In2Ga2Al2SbAs5 (C2)

This crystal was derived from InGaAlSb3 (Imm2) by replacing 83.3% of the Sb by As in an ordered pattern.

VASP relaxed the cell in PBEsol, with PBE PAW potentials (Al, Ga_d, As, In_d, Sb), a 450 eV cutoff, Gaussian smearing of 0.02 eV. That geometry also served for the hybrid HSE06@PBE (GPAW). A copy was also relaxed with the machine-learned potential MACE-MPA-0.

Computing times, on virtual CPUs of a shared server
Method | k-points | One run
PBEsol (VASP) | 4×4×4 | not given
HSE06@PBE (GPAW) | 3×3×3 | 7.3 min on 4 CPUs
MACE-MPA-0 | n/a | under 1 s on 1 CPU
One run is the wall time to compute the 12-atom cell from scratch, at fixed geometry with those k-points, plus any analysis of its bands, orbitals and charges, which differs between methods.

Method | Band gap (eV) | Formation energy (eV/atom) | Volume per atom (Å³) | Bulk modulus (GPa)
PBEsol | 0.26 | −0.250 | 25.51 | n/a
HSE06@PBE | 0.96 | n/a | n/a | n/a
MACE-MPA-0 | n/a | −0.295 | 26.50 | 58

The PBEsol gap is so narrow that the bands may be crossed or inverted.

At 0 K, MACE-MPA-0 finds no imaginary vibration in a supercell of 48 atoms. Its PBEsol energy of mixing from InGaAlSb3 and InGaAlAs3 in the Imm2 structure is +14 meV/atom.

The crystal is monoclinic, C2 (No. 5), with a = 5.884 Å, b = 17.687 Å, c = 5.883 Å, β = 90.1°. Its sites are Al 4c (0.239, 0.0830, 0.737); Ga 4c (0.242, 0.2500, 0.261); In 4c (0.250, 0.9165, 0.243); As 2b (0, 0.5054, 1/2), 2a (0, 0.0082, 0), 2b (0, 0.8283, 1/2), 2a (0, 0.3255, 0), 2b (0, 0.1673, 1/2); Sb 2a (0, 0.6664, 0). Al has 3 As at 2.48 to 2.49 and 1 Sb at 2.63 Å; In has 4 As at 2.61 to 2.63 Å; Ga has 3 As at 2.48 to 2.49 and 1 Sb at 2.62 Å.